Relaxed structures: BaYSe2F

In BaYSe2F, one Y atom in 8 was replaced by Sr, In or La. All runs used one cell of 40 atoms, in which the atoms and the lattice relaxed.

Sr substituting for Y in BaYSe2F (P4/mmm), 1 in 8, relaxed in r2SCAN:
40
Lattice="-0.0985 11.2147 -0.0407 -11.2171 0.0988 0.0232 5.5413 5.5259 8.6921" pbc="T T T"
Ba -11.173 5.805 0.006
F -2.744 8.558 -0.021
Se -0.11 2.782 1.979
Se -8.447 11.195 1.972
Se -2.825 5.63 2.103
Se -5.678 8.398 2.088
Y -2.88 8.426 2.15
Y -2.831 2.818 2.17
Sr -8.439 2.867 2.181
Y -8.488 8.474 2.161
Se -0.082 8.453 2.21
Se -2.933 11.222 2.199
Se -5.551 2.855 2.36
Se -8.531 5.753 2.352
Ba -0.149 5.477 4.334
Ba -5.562 5.736 4.341
F -3.016 8.293 4.32
Ba -5.804 11.144 4.318
Ba 0.174 11.461 4.312
F -2.636 2.994 4.362
F -8.312 8.665 4.353
F 2.215 13.515 4.429
Se -0.048 8.337 6.305
Se -2.913 11.251 6.287
Se 2.777 5.524 6.4
Se -5.773 14.028 6.39
Y 2.739 8.34 6.5
Y -2.85 8.45 6.488
Y 2.632 13.927 6.503
Y -2.957 14.037 6.491
Se -2.896 5.638 6.635
Se -5.663 8.447 6.625
Se 2.695 11.125 6.699
Se -0.17 14.038 6.687
F -2.434 8.868 8.561
Ba 5.343 16.642 8.649
Ba 0.03 5.682 8.7
F 2.518 8.17 8.67
Ba -0.393 10.915 8.677
F -3.122 13.809 8.661

Sr substituting for Y in BaYSe2F (P4/mmm), 1 in 8, relaxed in PBEsol:
40
Lattice="-0.1907 11.0599 -0.1 -11.0676 0.1907 -0.0173 5.4519 5.357 8.5873" pbc="T T T"
F -2.661 8.557 -0.078
Se -8.224 11.102 1.841
Se -0.127 2.55 1.941
Se -2.666 5.566 2
Se -5.669 8.134 1.97
Y -2.809 2.791 2.122
Sr -8.343 2.885 2.11
Y -2.904 8.32 2.071
Y -8.437 8.415 2.063
Se -3.145 11.075 2.141
Se -0.138 8.506 2.171
Se -5.492 3.027 2.303
Se -8.651 5.728 2.286
F -3.147 8.084 4.22
F -8.152 8.701 4.231
Ba -5.84 10.896 4.217
Ba 0.121 11.23 4.235
F -2.519 3.079 4.292
Ba -0.239 5.237 4.305
Ba -5.42 5.713 4.285
F 2.036 13.22 4.313
Se -2.864 11.085 6.048
Se -0.096 8.124 6.103
Se -5.784 13.774 6.139
Se 2.783 5.386 6.218
Y -3.01 13.832 6.34
Y 2.655 8.168 6.391
Y -2.859 8.327 6.367
Y 2.504 13.673 6.362
Se -2.948 5.555 6.615
Se -5.638 8.418 6.576
Se -0.259 13.875 6.628
Se 2.51 10.915 6.679
F -2.39 8.784 8.415
Ba 5.063 16.284 8.445
Ba 0.073 5.701 8.524
F 2.354 7.865 8.539
Ba -0.475 10.768 8.494
Ba -5.582 11.295 8.495
F -3.271 13.486 8.482

Sr substituting for Y in BaYSe2F (P4/mmm), 1 in 8, relaxed in HSE06:
40
Lattice="-0.077 11.2181 -0.049 -11.2203 0.0773 0.0135 5.5611 5.532 8.699" pbc="T T T"
Ba -11.212 5.752 -0.007
F -2.766 8.511 -0.024
Se -0.102 2.736 2.012
Se -8.385 11.182 2.003
Se -2.764 5.624 2.135
Se -5.662 8.347 2.106
Y -2.863 8.42 2.143
Y -8.473 8.46 2.149
Se -2.961 11.217 2.149
Y -2.824 2.812 2.167
Sr -8.434 2.851 2.174
Se -0.064 8.494 2.18
Se -5.546 2.889 2.325
Se -8.56 5.738 2.294
Ba -0.092 5.508 4.338
Ba -5.56 5.704 4.34
F -2.958 8.33 4.31
F -8.354 8.591 4.343
Ba -5.731 11.168 4.306
Ba 0.216 11.458 4.313
F -2.692 2.934 4.36
F 2.29 13.552 4.435
Se -0.027 8.302 6.343
Se -2.861 11.246 6.305
Se 2.825 5.526 6.418
Se -5.74 13.99 6.406
Y 2.761 8.342 6.501
Y -2.833 8.44 6.476
Y 2.669 13.934 6.508
Y -2.926 14.032 6.483
Se -2.911 5.63 6.615
Se -5.644 8.46 6.591
Se -0.137 14.073 6.641
Se 2.695 11.128 6.68
F -2.458 8.818 8.55
Ba 5.396 16.671 8.646
Ba 0.002 5.649 8.695
F 2.602 8.222 8.673
Ba -0.376 10.917 8.67
F -3.032 13.863 8.654

In substituting for Y in BaYSe2F (P4/mmm), 1 in 8, relaxed in r2SCAN:
{"group": "I4/mmm", "cell": {"a": 11.119, "c": 17.429}, "sites": [["Ba", "16m", 0.2479, 0.2479, 0.3746], ["F", "4e", 0, 0, 0.1249], ["F", "4e", 0, 0, 0.3744], ["F", "8g", 0, 0.5, 0.1246], ["In", "2b", 0, 0, 0.5], ["Se", "8i", 0, 0.2508, 0], ["Se", "8j", 0, 0.2434, 0.5], ["Se", "16n", 0, 0.2503, 0.2492], ["Y", "2a", 0, 0, 0], ["Y", "4c", 0, 0.5, 0], ["Y", "4d", 0, 0.5, 0.25], ["Y", "4e", 0, 0, 0.2505]]}

In substituting for Y in BaYSe2F (P4/mmm), 1 in 8, relaxed in PBEsol:
{"group": "I4/mmm", "cell": {"a": 11.002, "c": 17.275}, "sites": [["Ba", "16m", 0.2482, 0.2482, 0.3745], ["F", "4e", 0, 0, 0.1248], ["F", "4e", 0, 0, 0.3736], ["F", "8g", 0, 0.5, 0.1246], ["In", "2b", 0, 0, 0.5], ["Se", "8i", 0, 0.2507, 0], ["Se", "8j", 0, 0.2439, 0.5], ["Se", "16n", 0, 0.2504, 0.2489], ["Y", "2a", 0, 0, 0], ["Y", "4c", 0, 0.5, 0], ["Y", "4d", 0, 0.5, 0.25], ["Y", "4e", 0, 0, 0.2503]]}

In substituting for Y in BaYSe2F (P4/mmm), 1 in 8, relaxed in HSE06:
{"group": "I4/mmm", "cell": {"a": 11.11, "c": 17.409}, "sites": [["Ba", "16m", 0.2477, 0.2477, 0.3746], ["F", "4e", 0, 0, 0.1248], ["F", "4e", 0, 0, 0.3739], ["F", "8g", 0, 0.5, 0.1245], ["In", "2b", 0, 0, 0.5], ["Se", "8i", 0, 0.2509, 0], ["Se", "8j", 0, 0.2431, 0.5], ["Se", "16n", 0, 0.2504, 0.2492], ["Y", "2a", 0, 0, 0], ["Y", "4c", 0, 0.5, 0], ["Y", "4d", 0, 0.5, 0.25], ["Y", "4e", 0, 0, 0.2504]]}

La substituting for Y in BaYSe2F (P4/mmm), 1 in 8, relaxed in r2SCAN:
{"group": "I4/mmm", "cell": {"a": 11.244, "c": 17.533}, "sites": [["Ba", "16m", 0.2479, 0.2479, 0.1254], ["F", "4e", 0, 0, 0.1234], ["F", "4e", 0, 0, 0.3686], ["F", "8g", 0, 0.5, 0.1253], ["La", "2b", 0, 0, 0.5], ["Se", "8i", 0, 0.2495, 0], ["Se", "8j", 0, 0.2557, 0.5], ["Se", "16n", 0, 0.2501, 0.2488], ["Y", "2a", 0, 0, 0], ["Y", "4c", 0, 0.5, 0], ["Y", "4d", 0, 0.5, 0.25], ["Y", "4e", 0, 0, 0.2467]]}

La substituting for Y in BaYSe2F (P4/mmm), 1 in 8, relaxed in PBEsol:
{"group": "I4/mmm", "cell": {"a": 11.124, "c": 17.361}, "sites": [["Ba", "16m", 0.2479, 0.2479, 0.1254], ["F", "4e", 0, 0, 0.1234], ["F", "4e", 0, 0, 0.3689], ["F", "8g", 0, 0.5, 0.1252], ["La", "2b", 0, 0, 0.5], ["Se", "8i", 0, 0.2496, 0], ["Se", "8j", 0, 0.2556, 0.5], ["Se", "16n", 0, 0.2501, 0.2487], ["Y", "2a", 0, 0, 0], ["Y", "4c", 0, 0.5, 0], ["Y", "4d", 0, 0.5, 0.25], ["Y", "4e", 0, 0, 0.2468]]}

La substituting for Y in BaYSe2F (P4/mmm), 1 in 8, relaxed in HSE06:
{"group": "I4/mmm", "cell": {"a": 11.238, "c": 17.506}, "sites": [["Ba", "16m", 0.2478, 0.2478, 0.1254], ["F", "4e", 0, 0, 0.1234], ["F", "4e", 0, 0, 0.3686], ["F", "8g", 0, 0.5, 0.1253], ["La", "2b", 0, 0, 0.5], ["Se", "8i", 0, 0.2495, 0], ["Se", "8j", 0, 0.2557, 0.5], ["Se", "16n", 0, 0.2501, 0.2487], ["Y", "2a", 0, 0, 0], ["Y", "4c", 0, 0.5, 0], ["Y", "4d", 0, 0.5, 0.25], ["Y", "4e", 0, 0, 0.2468]]}
